Computed properties of ZnCuW2S8 (C2)

This crystal was derived from ZnWO4 (C2/c) by replacing O by S, then replacing 50% of the Zn by Cu in an ordered pattern.

Method
VASP relaxed the cell in r2SCAN+rVV10, with PBE PAW potentials (S, Cu, Zn, W_sv), a 500 eV cutoff, Gaussian smearing of 0.1 eV.

Computing times, on virtual CPUs of a shared Intel Xeon server
Method | k-points | One run
r2SCAN+rVV10 (VASP) | 6×6×8 | 14 min on 16 CPUs
One run is the wall time to compute the 12-atom cell from scratch, at fixed geometry with those k-points, plus any analysis of its bands, orbitals and charges, which differs between methods.

The formation energy's elemental references include the S8 molecule. The density of states is a broadened average over interpolated bands, and can be 20% or more from the value at the Fermi level itself.

Properties
Property | r2SCAN+rVV10
Formation energy (eV/atom) | −0.432
Volume per atom (Å³) | 21.07
Density of states within 0.4 eV of E_F (states/eV per atom) | 0.32

It has no band gap in r2SCAN+rVV10, and the states at the Fermi level are mainly S p.

Stability
Its r2SCAN+rVV10 energy of mixing from ZnWS4 and CuWS4 in the C2/c structure is +6 meV/atom.

Structure
data_ZnCuW2S8
_symmetry_space_group_name_H-M 'C2'
_symmetry_Int_Tables_number 5
_cell_length_a 7.465
_cell_length_b 16.192
_cell_length_c 5.483
_cell_angle_alpha 90
_cell_angle_beta 130.27
_cell_angle_gamma 90
loop_
_atom_site_label
_atom_site_fract_x
_atom_site_fract_y
_atom_site_fract_z
S1 0.1981 0.2908 0.4738
S2 0.3008 0.2072 0.0343
S3 0.3192 0.4244 0.0808
S4 0.1948 0.0789 0.4331
Cu1 0 0.6339 0.5
Zn1 0 0.3651 0
W1 0 0.1642 0.5
W2 0 0.8342 0